CdMnSe2 (I41/amd)

This crystal was modelled from CaMnO2 (Fd-3m) by replacing O by Se, then replacing Ca by Cd.

The DFT code relaxed the cell in PBE, with the DFT code's soft PAW datasets, plane waves to 420 eV, Gaussian smearing of 0.02 eV. That geometry also served for the hybrid HSE06. A copy was also relaxed with the machine-learned potential SevenNet-0.

Computing times, on virtual CPUs of a shared Intel Xeon (Granite Rapids) server
Method | k-points | One run
PBE | 4×4×4 | 2.8 min on 2 CPUs
r2SCAN+rVV10 | 4×4×4 | 2.7 min on 4 CPUs
HSE06 | 2×2×2 | 10 min on 2 CPUs
SevenNet-0 | n/a | under 1 s on 1 CPU
One run is the wall time to compute the 16-atom cell from scratch, at fixed geometry with those k-points, plus any analysis of its bands, orbitals and charges, which differs between methods.

The relaxed crystal lies within 0.1 Å of the higher symmetry Fd-3m. In a test of crystals so near a higher symmetry, about one in twenty had stopped over 1 meV per atom short of its minimum. The formation energy's elemental references include antiferromagnetic fcc Mn. Bulk CdMnSe2 was computed with one antiparallel order, which can lower its symmetry. At its relaxed geometry under PBE, the parallel order ends about 45 meV per magnetic atom higher, and no other order was tried.

The crystal is tetragonal (I41/amd). Its primitive cell in POSCAR format:
CdMnSe2
1.0
0 5.5833 5.5833
5.5771 0 5.5833
5.5771 5.5833 0
Se Cd Mn
8 4 4
Direct
0.3833 0.38 0.38
0.8566 0.38 0.38
0.38 0.8566 0.3833
0.38 0.3833 0.8566
0.3934 0.87 0.87
0.8667 0.87 0.87
0.87 0.8667 0.3934
0.87 0.3934 0.8667
0.125 0.125 0.125
0.125 0.125 0.625
0.125 0.625 0.125
0.625 0.125 0.125
0.625 0.625 0.125
0.625 0.125 0.625
0.125 0.625 0.625
0.625 0.625 0.625

Mn has 6 Se at 2.72 to 2.73 Å; Cd has 6 Se at 2.85 to 2.87 Å.

At 0 K, SevenNet-0 finds no imaginary vibration at the zone centre.

Method | Band gap (eV) | Formation energy (eV/atom) | Volume per atom (Å³) | Bulk modulus (GPa)
PBE | 0.00 | −0.416 | 21.73 | n/a
HSE06 | 0.59 | n/a | n/a | n/a
SevenNet-0 | n/a | −0.426 | 21.95 | 76

It has no band gap in PBE.